Relaxed structures: HfC

In HfC, every Hf atom was replaced by Ti, V, Zr or Nb. Each began in the structure of HfC, and the atoms and the lattice relaxed within its symmetry.

ZrC (Fm-3m), relaxed in LDA (VASP):
{"group": "Fm-3m", "cell": {"a": 4.648}, "sites": [["C", "4b", 0, 0, 0.5], ["Zr", "4a", 0, 0, 0]]}

NbC (Fm-3m), held on the lattice of HfC, relaxed in LDA (VASP):
{"group": "Fm-3m", "cell": {"a": 4.578}, "sites": [["C", "4b", 0, 0, 0.5], ["Nb", "4a", 0, 0, 0]]}
